Relaxed structures: InGa3Al4N8

In InGa3Al4N8, one Al atom in 12 (site 4 of 4) was replaced by Zn or Ge. All runs used one cell of 48 atoms, in which the atoms and the lattice relaxed.

Zn substituting for Al (site 4 of 4) in InGa3Al4N8 (P3m1), 1 in 12, spin-polarized, relaxed in r2SCAN (VASP):
{"group": "P31m", "cell": {"a": 5.519, "c": 20.876}, "sites": [["Al", "1a", 0, 0, 0.2601], ["Al", "1a", 0, 0, 0.5036], ["Al", "1a", 0, 0, 0.7472], ["Al", "2b", "1/3", "2/3", 0.2608], ["Al", "2b", "1/3", "2/3", 0.5036], ["Al", "2b", "1/3", "2/3", 0.7465], ["Al", "2b", "1/3", "2/3", 0.9909], ["Ga", "3c", 0, 0.333, 0.6255], ["Ga", "3c", 0, 0.3331, 0.3826], ["Ga", "3c", 0, 0.3354, 0.8697], ["In", "3c", 0, 0.3355, 0.1283], ["N", "1a", 0, 0, 0.086], ["N", "1a", 0, 0, 0.3506], ["N", "1a", 0, 0, 0.5938], ["N", "1a", 0, 0, 0.838], ["N", "2b", "1/3", "2/3", 0.0818], ["N", "2b", "1/3", "2/3", 0.351], ["N", "2b", "1/3", "2/3", 0.5939], ["N", "2b", "1/3", "2/3", 0.8365], ["N", "3c", 0, 0.3328, 0.7193], ["N", "3c", 0, 0.3332, 0.4763], ["N", "3c", 0, 0.3347, 0.2333], ["N", "3c", 0, 0.3527, 0.9622], ["Zn", "1a", 0, 0, 0.9902]]}

Zn substituting for Al (site 4 of 4) in InGa3Al4N8 (P3m1), 1 in 12, spin-polarized, relaxed in PBEsol (VASP):
{"group": "P31m", "cell": {"a": 5.516, "c": 20.868}, "sites": [["Al", "1a", 0, 0, 0.2599], ["Al", "1a", 0, 0, 0.5035], ["Al", "1a", 0, 0, 0.7472], ["Al", "2b", "1/3", "2/3", 0.2606], ["Al", "2b", "1/3", "2/3", 0.5035], ["Al", "2b", "1/3", "2/3", 0.7464], ["Al", "2b", "1/3", "2/3", 0.9909], ["Ga", "3c", 0, 0.333, 0.6256], ["Ga", "3c", 0, 0.3331, 0.3824], ["Ga", "3c", 0, 0.3351, 0.8697], ["In", "3c", 0, 0.3351, 0.1285], ["N", "1a", 0, 0, 0.0857], ["N", "1a", 0, 0, 0.3507], ["N", "1a", 0, 0, 0.5941], ["N", "1a", 0, 0, 0.8383], ["N", "2b", "1/3", "2/3", 0.082], ["N", "2b", "1/3", "2/3", 0.3512], ["N", "2b", "1/3", "2/3", 0.5942], ["N", "2b", "1/3", "2/3", 0.8368], ["N", "3c", 0, 0.3328, 0.7191], ["N", "3c", 0, 0.3332, 0.476], ["N", "3c", 0, 0.3346, 0.2331], ["N", "3c", 0, 0.3506, 0.9622], ["Zn", "1a", 0, 0, 0.9904]]}

Ge substituting for Al (site 4 of 4) in InGa3Al4N8 (P3m1), 1 in 12, relaxed in r2SCAN (VASP):
{"group": "P31m", "cell": {"a": 5.509, "c": 20.934}, "sites": [["Al", "1a", 0, 0, 0.2615], ["Al", "1a", 0, 0, 0.5036], ["Al", "1a", 0, 0, 0.7452], ["Al", "2b", "1/3", "2/3", 0.2621], ["Al", "2b", "1/3", "2/3", 0.5036], ["Al", "2b", "1/3", "2/3", 0.7453], ["Al", "2b", "1/3", "2/3", 0.9928], ["Ga", "3c", 0, 0.3331, 0.8665], ["Ga", "3c", 0, 0.3331, 0.3832], ["Ga", "3c", 0, 0.3334, 0.6247], ["Ge", "1a", 0, 0, 0.9916], ["In", "3c", 0, 0.3337, 0.129], ["N", "1a", 0, 0, 0.0782], ["N", "1a", 0, 0, 0.3525], ["N", "1a", 0, 0, 0.5945], ["N", "1a", 0, 0, 0.8362], ["N", "2b", "1/3", "2/3", 0.08], ["N", "2b", "1/3", "2/3", 0.3529], ["N", "2b", "1/3", "2/3", 0.5945], ["N", "2b", "1/3", "2/3", 0.8364], ["N", "3c", 0, 0.3317, 0.9614], ["N", "3c", 0, 0.3332, 0.4777], ["N", "3c", 0, 0.3334, 0.7193], ["N", "3c", 0, 0.3342, 0.2356]]}

Ge substituting for Al (site 4 of 4) in InGa3Al4N8 (P3m1), 1 in 12, relaxed in PBEsol (VASP):
{"group": "P31m", "cell": {"a": 5.51, "c": 20.909}, "sites": [["Al", "1a", 0, 0, 0.2611], ["Al", "1a", 0, 0, 0.5035], ["Al", "1a", 0, 0, 0.7452], ["Al", "2b", "1/3", "2/3", 0.2617], ["Al", "2b", "1/3", "2/3", 0.5034], ["Al", "2b", "1/3", "2/3", 0.7454], ["Al", "2b", "1/3", "2/3", 0.9929], ["Ga", "3c", 0, 0.3329, 0.8667], ["Ga", "3c", 0, 0.333, 0.3829], ["Ga", "3c", 0, 0.3334, 0.6248], ["Ge", "1a", 0, 0, 0.9918], ["In", "3c", 0, 0.3338, 0.1291], ["N", "1a", 0, 0, 0.0788], ["N", "1a", 0, 0, 0.3525], ["N", "1a", 0, 0, 0.5948], ["N", "1a", 0, 0, 0.8366], ["N", "2b", "1/3", "2/3", 0.0805], ["N", "2b", "1/3", "2/3", 0.3529], ["N", "2b", "1/3", "2/3", 0.5948], ["N", "2b", "1/3", "2/3", 0.8369], ["N", "3c", 0, 0.331, 0.9615], ["N", "3c", 0, 0.3332, 0.4773], ["N", "3c", 0, 0.3334, 0.7193], ["N", "3c", 0, 0.3341, 0.2351]]}
